Relaxed structures: CdZnO2

In CdZnO2, one Cd atom in 9 was replaced by In or La. All runs used one cell of 36 atoms, in which the atoms and the lattice relaxed.

In substituting for Cd in CdZnO2 (P3m1), 1 in 9, relaxed in PBE (VASP):
{"group": "R3m", "cell": {"a": 10.346, "c": 17.063}, "sites": [["Cd", "3a", 0, 0, 0.1631], ["Cd", "3a", 0, 0, 0.4948], ["Cd", "18c", 0.0038, 0.3341, 0.1635], ["In", "3a", 0, 0, 0.8345], ["O", "3a", 0, 0, 0.0308], ["O", "3a", 0, 0, 0.3645], ["O", "3a", 0, 0, 0.7093], ["O", "9b", 0.2145, 0.1072, 0.8814], ["O", "9b", 0.2189, 0.1095, 0.5525], ["O", "9b", 0.2216, 0.4431, 0.8826], ["O", "18c", 0.0009, 0.334, 0.6989], ["Zn", "9b", 0.221, 0.4421, 0.3342], ["Zn", "9b", 0.222, 0.444, 0.6667], ["Zn", "9b", 0.2222, 0.1111, 0.3315]]}

La substituting for Cd in CdZnO2 (P3m1), 1 in 9, relaxed in PBE (VASP):
{"group": "R3m", "cell": {"a": 10.405, "c": 17.182}, "sites": [["Cd", "3a", 0, 0, 0.1611], ["Cd", "3a", 0, 0, 0.4945], ["Cd", "18c", 0.0064, 0.3337, 0.1634], ["La", "3a", 0, 0, 0.8372], ["O", "3a", 0, 0, 0.0276], ["O", "3a", 0, 0, 0.3644], ["O", "3a", 0, 0, 0.7002], ["O", "9b", 0.2176, 0.4352, 0.5523], ["O", "9b", 0.2186, 0.1093, 0.5511], ["O", "9b", 0.2218, 0.4437, 0.8824], ["O", "18c", 0.0002, 0.335, 0.0332], ["Zn", "9b", 0.2189, 0.4378, 0.6691], ["Zn", "9b", 0.2211, 0.1106, 0.3312], ["Zn", "9b", 0.2217, 0.4434, 0.3318]]}
